Relaxed structures: Hf2ZrS3Se3

In Hf2ZrS3Se3, one S atom in 12 (site 3 of 3) was replaced by Cl or Br. All runs used one cell of 36 atoms, in which the atoms and the lattice relaxed.

Cl substituting for S (site 3 of 3) in Hf2ZrS3Se3 (P3m1), 1 in 12, spin-polarized, relaxed in rev-vdW-DF2 (VASP):
{"group": "P3m1", "cell": {"a": 7.364, "c": 18.026}, "sites": [["Cl", "1a", 0, 0, 0.2522], ["Hf", "1b", "1/3", "2/3", 0.3349], ["Hf", "1b", "1/3", "2/3", 0.6691], ["Hf", "3d", 0.3332, 0.1666, 0.669], ["Hf", "3d", 0.345, 0.1725, 0.3367], ["S", "1c", "2/3", "1/3", 0.4176], ["S", "1c", "2/3", "1/3", 0.7464], ["S", "3d", 0.1646, 0.3292, 0.4128], ["S", "3d", 0.1667, 0.3334, 0.7464], ["S", "3d", 0.5012, 0.0024, 0.2555], ["Se", "1a", 0, 0, 0.5788], ["Se", "1a", 0, 0, 0.9099], ["Se", "1c", "2/3", "1/3", 0.0909], ["Se", "3d", 0.0002, 0.5001, 0.5787], ["Se", "3d", 0.167, 0.3339, 0.0908], ["Se", "3d", 0.5, 0.0001, 0.9099], ["Zr", "1b", "1/3", "2/3", 0.0001], ["Zr", "3d", 0.3335, 0.1668, 0.0003]]}

Br substituting for S (site 3 of 3) in Hf2ZrS3Se3 (P3m1), 1 in 12, spin-polarized, relaxed in rev-vdW-DF2 (VASP):
{"group": "P3m1", "cell": {"a": 7.375, "c": 18.117}, "sites": [["Br", "1a", 0, 0, 0.2447], ["Hf", "1b", "1/3", "2/3", 0.3363], ["Hf", "1b", "1/3", "2/3", 0.6695], ["Hf", "3d", 0.3332, 0.1666, 0.6693], ["Hf", "3d", 0.3467, 0.1733, 0.3389], ["S", "1c", "2/3", "1/3", 0.4198], ["S", "1c", "2/3", "1/3", 0.746], ["S", "3d", 0.1646, 0.3293, 0.4138], ["S", "3d", 0.1667, 0.3333, 0.7461], ["S", "3d", 0.5013, 0.0026, 0.2578], ["Se", "1a", 0, 0, 0.5796], ["Se", "1a", 0, 0, 0.9097], ["Se", "1c", "2/3", "1/3", 0.0895], ["Se", "3d", 0.0003, 0.5002, 0.5796], ["Se", "3d", 0.1679, 0.3357, 0.0887], ["Se", "3d", 0.5006, 0.0013, 0.909], ["Zr", "1b", "1/3", "2/3", 0.9975], ["Zr", "3d", 0.3335, 0.1667, 0.9993]]}
